Relaxed structures: CsSeO4

One point defect at a time was put into CsSeO4: Se vacancy; Cs vacancy. The perfect cell has 24 atoms. Its lattice was held, and the atoms relaxed.

A neutral Se vacancy in CsSeO4 (I41/amd), 24-atom cell, relaxed in PBEsol:
{"group": "C222", "cell": {"a": 8.08, "b": 14.595, "c": 8.08}, "sites": [["Cs", "2b", 0, 0.5, 0], ["Cs", "2d", 0, 0, 0.5], ["Cs", "4k", 0.25, 0.25, 0.7754], ["O", "8l", 0.0747, 0.4334, 0.5001], ["O", "8l", 0.1215, 0.0628, 0.8792], ["O", "8l", 0.127, 0.3141, 0.1447], ["O", "8l", 0.1348, 0.1835, 0.3819], ["Se", "2a", 0, 0, 0], ["Se", "4k", 0.25, 0.25, 0.2613]]}

A neutral Cs vacancy in CsSeO4 (I41/amd), 24-atom cell, relaxed in PBEsol:
{"group": "C222", "cell": {"a": 8.08, "b": 14.595, "c": 8.08}, "sites": [["Cs", "2b", 0, 0.5, 0], ["Cs", "4k", 0.25, 0.25, 0.7128], ["O", "8l", 0.1149, 0.4338, 0.6204], ["O", "8l", 0.1157, 0.1956, 0.3266], ["O", "8l", 0.1199, 0.0658, 0.8831], ["O", "8l", 0.1502, 0.3238, 0.0868], ["Se", "2a", 0, 0, 0], ["Se", "2c", 0, 0.5, 0.5], ["Se", "4k", 0.25, 0.25, 0.2073]]}
